Relaxed structures: Zr3Pt4Sb4

One point defect at a time was put into Zr3Pt4Sb4: Zr vacancy (site 1 of 2); Sb-on-Zr antisite (site 1 of 2); Zr vacancy (site 2 of 2). The perfect cell has 33 atoms. Its lattice was held, and the atoms relaxed.

A neutral Zr vacancy (site 1 of 2) in Zr3Pt4Sb4 (I-42m), 33-atom cell, relaxed in r2SCAN:
{"group": "Fmm2", "cell": {"a": 9.025, "b": 27.075, "c": 12.536}, "sites": [["Pt", "8c", 0, 0.0772, 0.8653], ["Pt", "8c", 0, 0.0879, 0.3699], ["Pt", "8c", 0, 0.2458, 0.3712], ["Pt", "8d", 0.2357, 0, 0.1308], ["Pt", "16e", 0.235, 0.1667, 0.6313], ["Sb", "4a", 0, 0, 0.2611], ["Sb", "4a", 0, 0, 0.7327], ["Sb", "8b", 0.25, 0.25, 0.0012], ["Sb", "8c", 0, 0.1661, 0.7674], ["Sb", "8c", 0, 0.1669, 0.2354], ["Sb", "16e", 0.246, 0.0816, 0.9992], ["Zr", "8b", 0.25, 0.25, 0.2514], ["Zr", "8c", 0, 0.1657, 0.5008], ["Zr", "16e", 0.2468, 0.0829, 0.2494]]}

A neutral Zr vacancy (site 1 of 2) in Zr3Pt4Sb4 (I-42m), 33-atom cell, relaxed in PBEsol:
{"group": "Fmm2", "cell": {"a": 8.964, "b": 26.892, "c": 12.459}, "sites": [["Pt", "8c", 0, 0.0769, 0.1337], ["Pt", "8c", 0, 0.0877, 0.6296], ["Pt", "8c", 0, 0.246, 0.6282], ["Pt", "8d", 0.235, 0, 0.8707], ["Pt", "16e", 0.2357, 0.1666, 0.3691], ["Sb", "4a", 0, 0, 0.2686], ["Sb", "4a", 0, 0, 0.7389], ["Sb", "8b", 0.25, 0.25, 0.4986], ["Sb", "8c", 0, 0.1659, 0.2323], ["Sb", "8c", 0, 0.1669, 0.7643], ["Sb", "16e", 0.2458, 0.0817, 0.0009], ["Zr", "8b", 0.25, 0.25, 0.2485], ["Zr", "8c", 0, 0.1658, 0.4991], ["Zr", "16e", 0.2469, 0.0827, 0.7507]]}

A neutral Sb-on-Zr antisite (site 1 of 2) in Zr3Pt4Sb4 (I-42m), 33-atom cell, relaxed in r2SCAN:
{"group": "Fmm2", "cell": {"a": 9.025, "b": 27.075, "c": 12.536}, "sites": [["Pt", "8c", 0, 0.0783, 0.8669], ["Pt", "8c", 0, 0.0891, 0.3688], ["Pt", "8c", 0, 0.2461, 0.3708], ["Pt", "8d", 0.2339, 0, 0.1286], ["Pt", "16e", 0.2352, 0.1673, 0.6325], ["Sb", "4a", 0, 0, 0.2723], ["Sb", "4a", 0, 0, 0.7239], ["Sb", "4a", 0, 0, 0.9972], ["Sb", "8b", 0.25, 0.25, 0.0016], ["Sb", "8c", 0, 0.1663, 0.7667], ["Sb", "8c", 0, 0.1674, 0.235], ["Sb", "16e", 0.2466, 0.0856, 0.4993], ["Zr", "8b", 0.25, 0.25, 0.2524], ["Zr", "8c", 0, 0.1678, 0.501], ["Zr", "16e", 0.2492, 0.0833, 0.2489]]}

A neutral Sb-on-Zr antisite (site 1 of 2) in Zr3Pt4Sb4 (I-42m), 33-atom cell, relaxed in PBEsol:
{"group": "Fmm2", "cell": {"a": 8.964, "b": 26.892, "c": 12.459}, "sites": [["Pt", "8c", 0, 0.0786, 0.1325], ["Pt", "8c", 0, 0.0889, 0.6309], ["Pt", "8c", 0, 0.2463, 0.6287], ["Pt", "8d", 0.2347, 0, 0.8716], ["Pt", "16e", 0.2358, 0.1674, 0.368], ["Sb", "4a", 0, 0, 0.0027], ["Sb", "4a", 0, 0, 0.2756], ["Sb", "4a", 0, 0, 0.728], ["Sb", "8b", 0.25, 0.25, 0.4985], ["Sb", "8c", 0, 0.1664, 0.2335], ["Sb", "8c", 0, 0.1675, 0.765], ["Sb", "16e", 0.2466, 0.0856, 0.5007], ["Zr", "8b", 0.25, 0.25, 0.2476], ["Zr", "8c", 0, 0.1678, 0.499], ["Zr", "16e", 0.2493, 0.0833, 0.7511]]}

A neutral Zr vacancy (site 2 of 2) in Zr3Pt4Sb4 (I-42m), 33-atom cell, relaxed in r2SCAN:
32
Lattice="-3.1908 3.1908 -6.2679 3.1908 -3.1908 -6.2679 -6.3816 -12.7632 0" pbc="T T T"
Pt -4.861 -7.912 -10.891
Pt -1.493 -4.874 -10.898
Sb -3.198 -9.661 -9.584
Sb -3.191 -3.191 -9.6
Zr -6.382 -9.572 -9.422
Zr -3.203 -6.408 -9.413
Zr 0.019 -3.176 -9.394
Sb -6.313 -12.759 -9.226
Pt -1.699 -8.076 -7.907
Pt -4.695 -4.718 -7.908
Pt -1.687 -1.664 -7.908
Pt -4.765 -11.049 -7.836
Sb -3.191 -12.763 -6.353
Zr -3.207 -15.922 -6.263
Zr -3.174 -9.605 -6.263
Sb -3.185 -6.382 -6.277
Sb -6.372 -3.198 -6.271
Zr -3.191 -3.191 -6.274
Sb -0.01 -3.183 -6.271
Sb -3.196 0 -6.277
Sb -6.382 -9.572 -6.151
Pt -4.678 -8.048 -4.692
Pt -1.704 1.666 -4.692
Pt -4.711 -14.424 -4.623
Pt -1.698 -4.699 -4.63
Sb -6.374 -12.675 -3.316
Zr -3.209 -6.396 -3.126
Zr 0.012 -3.164 -3.145
Sb -3.259 -9.576 -2.958
Sb -3.191 -3.191 -2.93
Pt -4.808 -11.287 -1.569
Pt -1.492 -1.497 -1.639

A neutral Zr vacancy (site 2 of 2) in Zr3Pt4Sb4 (I-42m), 33-atom cell, relaxed in PBEsol:
32
Lattice="-3.1692 3.1692 -6.2297 3.1692 -3.1692 -6.2297 -6.3384 -12.6769 0" pbc="T T T"
Pt -4.826 -7.864 -10.828
Pt -1.487 -4.841 -10.838
Sb -3.177 -9.598 -9.523
Sb -3.169 -3.169 -9.544
Zr -6.338 -9.508 -9.357
Zr -3.179 -6.366 -9.356
Zr 0.016 -3.157 -9.339
Sb -6.271 -12.673 -9.168
Pt -1.683 -8.021 -7.855
Pt -4.665 -4.69 -7.858
Pt -1.673 -1.649 -7.858
Pt -4.73 -10.984 -7.785
Sb -3.169 -12.677 -6.311
Zr -3.186 -15.815 -6.224
Zr -3.152 -9.539 -6.224
Sb -3.16 -6.338 -6.24
Sb -6.33 -3.182 -6.233
Zr -3.169 -3.169 -6.241
Sb -0.008 -3.157 -6.233
Sb -3.179 0 -6.24
Sb -6.338 -9.508 -6.114
Pt -4.651 -7.991 -4.665
Pt -1.688 1.652 -4.665
Pt -4.681 -14.321 -4.599
Pt -1.682 -4.666 -4.608
Sb -6.331 -12.586 -3.294
Zr -3.186 -6.351 -3.11
Zr 0.01 -3.142 -3.126
Sb -3.237 -9.512 -2.939
Sb -3.169 -3.169 -2.912
Pt -4.778 -11.201 -1.555
Pt -1.486 -1.487 -1.625
